Computed properties of Au7Zn (P2/m)

The starting structure is that of Au (Fm-3m), with 1/8 of the Au replaced by Zn in one ordered arrangement.

VASP relaxed the cell in PBEsol, with PBE PAW potentials (Zn, Au), a 450 eV cutoff, Gaussian smearing of 0.1 eV. A copy was also relaxed with the machine-learned potential MACE-MPA-0.

Computing times, on virtual CPUs of a shared server
Method | k-points | One run
PBEsol (VASP) | 8×13×4 | 4.5 min on 2 CPUs
TPSS (VASP) | 8×13×4 | 4.4 min on 16 CPUs
MACE-MPA-0 | n/a | under 1 s on 1 CPU
One run is the wall time to compute the 8-atom cell from scratch, at fixed geometry with those k-points, plus any analysis of its bands, orbitals and charges, which differs between methods.

The density of states is a broadened average over interpolated bands, and can be 20% or more from the value at the Fermi level itself. The k-mesh alone can make changes of about 3% in the density of states, so its trend here is hardly resolved.

Method | Formation energy (eV/atom) | Volume per atom (Å³) | Bulk modulus (GPa) | Density of states at E_F (states/eV per atom)
PBEsol | −0.056 | 16.66 | n/a | 0.29
MACE-MPA-0 | −0.049 | 17.74 | 125 | n/a

It has no band gap in PBEsol, and the states at the Fermi level are mainly Au d and Au p.

At 0 K, MACE-MPA-0 finds no imaginary vibration in a supercell of 64 atoms.

The crystal is monoclinic (P2/m). Its primitive cell in POSCAR format:
Au7Zn
1.0
0 -0.9651 4.8262
2.92 0 0
0 9.4601 0.0011
Zn Au
1 7
Direct
0.5 0 0
0.2468 0 0.2479
0.7363 0.5 0.2377
0.5 0.5 0.5
0 0 0.5
0.7532 0 0.7521
0.2637 0.5 0.7623
0 0.5 0